Computed properties of TiNbSi4 (Amm2)

The starting structure is that of TiSi2 (Cmcm), with half of the Ti replaced by Nb in one ordered arrangement.

Quantum ESPRESSO relaxed the cell in PBEsol, with GBRV 1.5 ultrasoft PBEsol pseudopotentials, cutoffs of 40 Ry for the orbitals and 320 Ry for the density, and Gaussian smearing of 0.1 eV. A copy was also relaxed with the machine-learned potential MACE-MPA-0.

Computing times, on virtual CPUs of a shared server
Method | k-points | One run
PBEsol (Quantum ESPRESSO) | 10×10×10 | 2 min on 8 CPUs
MACE-MPA-0 | n/a | under 1 s on 1 CPU
One run is the wall time to compute the 6-atom cell from scratch, at fixed geometry with those k-points, plus any analysis of its bands, orbitals and charges, which differs between methods.

The density of states is a broadened average over interpolated bands, and can be 20% or more from the value at the Fermi level itself.

data_TiNbSi4
_symmetry_space_group_name_H-M 'Amm2'
_symmetry_Int_Tables_number 38
_cell_length_a 3.576
_cell_length_b 3.523
_cell_length_c 13.58
_cell_angle_alpha 90
_cell_angle_beta 90
_cell_angle_gamma 90
loop_
_atom_site_label
_atom_site_fract_x
_atom_site_fract_y
_atom_site_fract_z
Si1 0.5 0 0.4354
Si2 0 0 0.5542
Si3 0.5 0 0.7543
Si4 0 0 0.2534
Ti1 0 0 0.8966
Nb1 0.5 0 0.1061

Property | PBEsol | MACE-MPA-0
Formation energy (eV/atom) | −0.588 | −0.516
Volume per atom (Å³) | 14.26 | 14.61
Bulk modulus (GPa) | n/a | 159
Density of states at E_F (states/eV per atom) | 0.41 | n/a

It has no band gap in PBEsol, and the states at the Fermi level are mainly Ti d and Nb d.

At 0 K, MACE-MPA-0 finds no imaginary vibration in a supercell of 24 atoms.